Relaxed structures: HfZrSe3Te

In HfZrSe3Te, every Hf atom was replaced by Mo, Sn or Pt. Each began in the structure of HfZrSe3Te, and the atoms and the lattice relaxed within its symmetry.

HfZrSe3Te (Pm), relaxed in r2SCAN+rVV10 (VASP):
{"group": "Pm", "cell": {"a": 6.418, "b": 3.817, "c": 6.624, "beta": 90.23}, "sites": [["Hf", "1a", 0.006, 0, 0.9945], ["Se", "1a", 0.2507, 0, 0.6717], ["Se", "1b", 0.2418, 0.5, 0.1645], ["Se", "1b", 0.766, 0.5, 0.835], ["Te", "1a", 0.7222, 0, 0.3308], ["Zr", "1b", 0.0133, 0.5, 0.5035]]}

HfZrSe3Te (Pm), relaxed in rev-vdW-DF2 (VASP):
{"group": "Pm", "cell": {"a": 6.371, "b": 3.781, "c": 6.577, "beta": 90.13}, "sites": [["Hf", "1a", 0.0063, 0, 0.9943], ["Se", "1a", 0.2576, 0, 0.6711], ["Se", "1b", 0.2484, 0.5, 0.1648], ["Se", "1b", 0.7586, 0.5, 0.8348], ["Te", "1a", 0.7157, 0, 0.331], ["Zr", "1b", 0.0133, 0.5, 0.5038]]}

MoZrSe3Te (Pm), unstable to distortion according to a learned potential, relaxed in rev-vdW-DF2 (VASP):
{"group": "Pm", "cell": {"a": 6.155, "b": 3.549, "c": 6.389, "beta": 90.16}, "sites": [["Mo", "1a", 0.9961, 0, 0.0018], ["Se", "1a", 0.679, 0, 0.2746], ["Se", "1b", 0.1534, 0.5, 0.2542], ["Se", "1b", 0.8404, 0.5, 0.748], ["Te", "1a", 0.3215, 0, 0.7052], ["Zr", "1b", 0.5094, 0.5, 0.0162]]}

SnZrSe3Te (Pm), relaxed in rev-vdW-DF2 (VASP):
{"group": "Pm", "cell": {"a": 6.425, "b": 3.787, "c": 6.891, "beta": 91.55}, "sites": [["Se", "1a", 0.2675, 0, 0.6759], ["Se", "1b", 0.2378, 0.5, 0.1662], ["Se", "1b", 0.7569, 0.5, 0.7952], ["Sn", "1a", 0.9725, 0, 0.006], ["Te", "1a", 0.7204, 0, 0.3478], ["Zr", "1b", 0.0449, 0.5, 0.5089]]}

PtZrSe3Te (Pm), relaxed in r2SCAN+rVV10 (VASP):
{"group": "Pm", "cell": {"a": 6.162, "b": 3.792, "c": 6.272, "beta": 90.52}, "sites": [["Pt", "1a", 0.9926, 0, 0.9724], ["Se", "1a", 0.2972, 0, 0.666], ["Se", "1b", 0.2035, 0.5, 0.1432], ["Se", "1b", 0.7406, 0.5, 0.8466], ["Te", "1a", 0.7393, 0, 0.3207], ["Zr", "1b", 0.0268, 0.5, 0.5511]]}

PtZrSe3Te (Pm), relaxed in rev-vdW-DF2 (VASP):
{"group": "Pm", "cell": {"a": 6.067, "b": 3.778, "c": 6.245, "beta": 90.57}, "sites": [["Pt", "1a", 0.9925, 0, 0.9679], ["Se", "1a", 0.3104, 0, 0.6595], ["Se", "1b", 0.2073, 0.5, 0.1458], ["Se", "1b", 0.7305, 0.5, 0.8468], ["Te", "1a", 0.7322, 0, 0.3237], ["Zr", "1b", 0.0272, 0.5, 0.5564]]}

PtZrSe3Te (Pm), held on the lattice of HfZrSe3Te, relaxed in r2SCAN+rVV10 (VASP):
{"group": "Pm", "cell": {"a": 6.418, "b": 3.818, "c": 6.624, "beta": 90.24}, "sites": [["Pt", "1a", 0.9915, 0, 0.9782], ["Se", "1a", 0.2775, 0, 0.673], ["Se", "1b", 0.1887, 0.5, 0.1444], ["Se", "1b", 0.7584, 0.5, 0.842], ["Te", "1a", 0.7575, 0, 0.3154], ["Zr", "1b", 0.0264, 0.5, 0.547]]}

PtZrSe3Te (Pm), held on the lattice of HfZrSe3Te, relaxed in rev-vdW-DF2 (VASP):
{"group": "Pm", "cell": {"a": 6.37, "b": 3.781, "c": 6.577, "beta": 90.13}, "sites": [["Pt", "1a", 0.9912, 0, 0.9727], ["Se", "1a", 0.2886, 0, 0.6698], ["Se", "1b", 0.1923, 0.5, 0.1468], ["Se", "1b", 0.7482, 0.5, 0.8405], ["Te", "1a", 0.7525, 0, 0.3174], ["Zr", "1b", 0.0272, 0.5, 0.5529]]}
